Relaxed structures: Ag2GaBO4

Biaxial strain was applied to Ag2GaBO4 in the (001) plane. Positive strain is tensile. The atoms and the rest of the lattice relaxed, so that the only stress is the imposed one.

Ag2GaBO4 (I-4), relaxed in LDA (VASP):
{"group": "I-4", "cell": {"a": 4.775, "c": 7.556}, "sites": [["Ag", "2a", 0, 0, 0], ["Ag", "2d", 0, 0.5, 0.75], ["B", "2c", 0, 0.5, 0.25], ["Ga", "2b", 0, 0, 0.5], ["O", "8g", 0.1358, 0.2844, 0.3603]]}

Ag2GaBO4 (I-4), relaxed in N12-SX (VASP):
{"group": "I-4", "cell": {"a": 4.895, "c": 7.574}, "sites": [["Ag", "2a", 0, 0, 0], ["Ag", "2d", 0, 0.5, 0.75], ["B", "2c", 0, 0.5, 0.25], ["Ga", "2b", 0, 0, 0.5], ["O", "8g", 0.1241, 0.2838, 0.361]]}

Ag2GaBO4 (I-4), relaxed in PBEsol+D3 (SIESTA):
{"group": "I-4", "cell": {"a": 4.91, "c": 7.358}, "sites": [["Ag", "2a", 0, 0, 0], ["Ag", "2d", 0, 0.5, 0.75], ["B", "2c", 0, 0.5, 0.25], ["Ga", "2b", 0, 0, 0.5], ["O", "8g", 0.1341, 0.287, 0.3625]]}

Ag2GaBO4 (I-4), -0.75% biaxial strain in the (001) plane, relaxed in HSE06 (our DFT code):
{"group": "I-4", "cell": {"a": 4.858, "c": 7.635}, "sites": [["Ag", "2a", 0, 0, 0], ["Ag", "2d", 0, 0.5, 0.75], ["B", "2c", 0, 0.5, 0.25], ["Ga", "2b", 0, 0, 0.5], ["O", "8g", 0.1272, 0.2833, 0.3604]]}

Ag2GaBO4 (I-4), -0.75% biaxial strain in the (001) plane, relaxed in PBEsol (our DFT code):
{"group": "I-4", "cell": {"a": 4.81, "c": 7.671}, "sites": [["Ag", "2a", 0, 0, 0], ["Ag", "2d", 0, 0.5, 0.75], ["B", "2c", 0, 0.5, 0.25], ["Ga", "2b", 0, 0, 0.5], ["O", "8g", 0.1334, 0.2839, 0.3599]]}

Ag2GaBO4 (I-4), -0.75% biaxial strain in the (001) plane, relaxed in r2SCAN (our DFT code):
{"group": "I-4", "cell": {"a": 4.858, "c": 7.599}, "sites": [["Ag", "2a", 0, 0, 0], ["Ag", "2d", 0, 0.5, 0.75], ["B", "2c", 0, 0.5, 0.25], ["Ga", "2b", 0, 0, 0.5], ["O", "8g", 0.1281, 0.2833, 0.3606]]}

Ag2GaBO4 (I-4), -0.75% biaxial strain in the (001) plane, relaxed in N12-SX (VASP):
{"group": "I-4", "cell": {"a": 4.859, "c": 7.661}, "sites": [["Ag", "2a", 0, 0, 0], ["Ag", "2d", 0, 0.5, 0.75], ["B", "2c", 0, 0.5, 0.25], ["Ga", "2b", 0, 0, 0.5], ["O", "8g", 0.1247, 0.283, 0.3602]]}

Ag2GaBO4 (I-4), +0.75% biaxial strain in the (001) plane, relaxed in HSE06 (our DFT code):
{"group": "I-4", "cell": {"a": 4.931, "c": 7.458}, "sites": [["Ag", "2a", 0, 0, 0], ["Ag", "2d", 0, 0.5, 0.75], ["B", "2c", 0, 0.5, 0.25], ["Ga", "2b", 0, 0, 0.5], ["O", "8g", 0.126, 0.285, 0.362]]}

Ag2GaBO4 (I-4), +0.75% biaxial strain in the (001) plane, relaxed in PBEsol (our DFT code):
{"group": "I-4", "cell": {"a": 4.882, "c": 7.486}, "sites": [["Ag", "2a", 0, 0, 0], ["Ag", "2d", 0, 0.5, 0.75], ["B", "2c", 0, 0.5, 0.25], ["Ga", "2b", 0, 0, 0.5], ["O", "8g", 0.1325, 0.2857, 0.3615]]}

Ag2GaBO4 (I-4), +0.75% biaxial strain in the (001) plane, relaxed in r2SCAN (our DFT code):
{"group": "I-4", "cell": {"a": 4.931, "c": 7.414}, "sites": [["Ag", "2a", 0, 0, 0], ["Ag", "2d", 0, 0.5, 0.75], ["B", "2c", 0, 0.5, 0.25], ["Ga", "2b", 0, 0, 0.5], ["O", "8g", 0.1272, 0.2852, 0.3624]]}

Ag2GaBO4 (I-4), +0.75% biaxial strain in the (001) plane, relaxed in N12-SX (VASP):
{"group": "I-4", "cell": {"a": 4.932, "c": 7.486}, "sites": [["Ag", "2a", 0, 0, 0], ["Ag", "2d", 0, 0.5, 0.75], ["B", "2c", 0, 0.5, 0.25], ["Ga", "2b", 0, 0, 0.5], ["O", "8g", 0.1235, 0.2847, 0.3618]]}

Ag2GaBO4 (I-4), +1.5% biaxial strain in the (001) plane, relaxed in HSE06 (our DFT code):
{"group": "I-4", "cell": {"a": 4.968, "c": 7.368}, "sites": [["Ag", "2a", 0, 0, 0], ["Ag", "2d", 0, 0.5, 0.75], ["B", "2c", 0, 0.5, 0.25], ["Ga", "2b", 0, 0, 0.5], ["O", "8g", 0.1253, 0.2859, 0.3629]]}

Ag2GaBO4 (I-4), +1.5% biaxial strain in the (001) plane, relaxed in PBEsol (our DFT code):
{"group": "I-4", "cell": {"a": 4.919, "c": 7.391}, "sites": [["Ag", "2a", 0, 0, 0], ["Ag", "2d", 0, 0.5, 0.75], ["B", "2c", 0, 0.5, 0.25], ["Ga", "2b", 0, 0, 0.5], ["O", "8g", 0.1319, 0.2867, 0.3625]]}

Ag2GaBO4 (I-4), +1.5% biaxial strain in the (001) plane, relaxed in r2SCAN (our DFT code):
{"group": "I-4", "cell": {"a": 4.968, "c": 7.319}, "sites": [["Ag", "2a", 0, 0, 0], ["Ag", "2d", 0, 0.5, 0.75], ["B", "2c", 0, 0.5, 0.25], ["Ga", "2b", 0, 0, 0.5], ["O", "8g", 0.1266, 0.2862, 0.3634]]}

Ag2GaBO4 (I-4), +1.5% biaxial strain in the (001) plane, relaxed in LDA (VASP):
{"group": "I-4", "cell": {"a": 4.847, "c": 7.367}, "sites": [["Ag", "2a", 0, 0, 0], ["Ag", "2d", 0, 0.5, 0.75], ["B", "2c", 0, 0.5, 0.25], ["Ga", "2b", 0, 0, 0.5], ["O", "8g", 0.135, 0.2862, 0.3621]]}

Ag2GaBO4 (I-4), +1.5% biaxial strain in the (001) plane, relaxed in N12-SX (VASP):
{"group": "I-4", "cell": {"a": 4.969, "c": 7.399}, "sites": [["Ag", "2a", 0, 0, 0], ["Ag", "2d", 0, 0.5, 0.75], ["B", "2c", 0, 0.5, 0.25], ["Ga", "2b", 0, 0, 0.5], ["O", "8g", 0.1228, 0.2856, 0.3628]]}

Ag2GaBO4 (I-4), +1.5% biaxial strain in the (001) plane, relaxed in PBEsol+D3 (SIESTA):
{"group": "I-4", "cell": {"a": 4.983, "c": 7.167}, "sites": [["Ag", "2a", 0, 0, 0], ["Ag", "2d", 0, 0.5, 0.75], ["B", "2c", 0, 0.5, 0.25], ["Ga", "2b", 0, 0, 0.5], ["O", "8g", 0.1331, 0.2891, 0.3647]]}

Ag2GaBO4 (I-4), +1.5% biaxial strain in the (001) plane, other dimensions held, relaxed in HSE06 (our DFT code):
{"group": "I-4", "cell": {"a": 4.968, "c": 7.547}, "sites": [["Ag", "2a", 0, 0, 0], ["Ag", "2d", 0, 0.5, 0.75], ["B", "2c", 0, 0.5, 0.25], ["Ga", "2b", 0, 0, 0.5], ["O", "8g", 0.1235, 0.2846, 0.3617]]}

Ag2GaBO4 (I-4), +1.5% biaxial strain in the (001) plane, other dimensions held, relaxed in PBEsol (our DFT code):
{"group": "I-4", "cell": {"a": 4.919, "c": 7.579}, "sites": [["Ag", "2a", 0, 0, 0], ["Ag", "2d", 0, 0.5, 0.75], ["B", "2c", 0, 0.5, 0.25], ["Ga", "2b", 0, 0, 0.5], ["O", "8g", 0.1303, 0.2854, 0.3613]]}

Ag2GaBO4 (I-4), +1.5% biaxial strain in the (001) plane, other dimensions held, relaxed in r2SCAN (our DFT code):
{"group": "I-4", "cell": {"a": 4.968, "c": 7.507}, "sites": [["Ag", "2a", 0, 0, 0], ["Ag", "2d", 0, 0.5, 0.75], ["B", "2c", 0, 0.5, 0.25], ["Ga", "2b", 0, 0, 0.5], ["O", "8g", 0.1248, 0.2848, 0.3621]]}

Ag2GaBO4 (I-4), +1.5% biaxial strain in the (001) plane, other dimensions held, relaxed in N12-SX (VASP):
{"group": "I-4", "cell": {"a": 4.969, "c": 7.575}, "sites": [["Ag", "2a", 0, 0, 0], ["Ag", "2d", 0, 0.5, 0.75], ["B", "2c", 0, 0.5, 0.25], ["Ga", "2b", 0, 0, 0.5], ["O", "8g", 0.121, 0.2843, 0.3616]]}
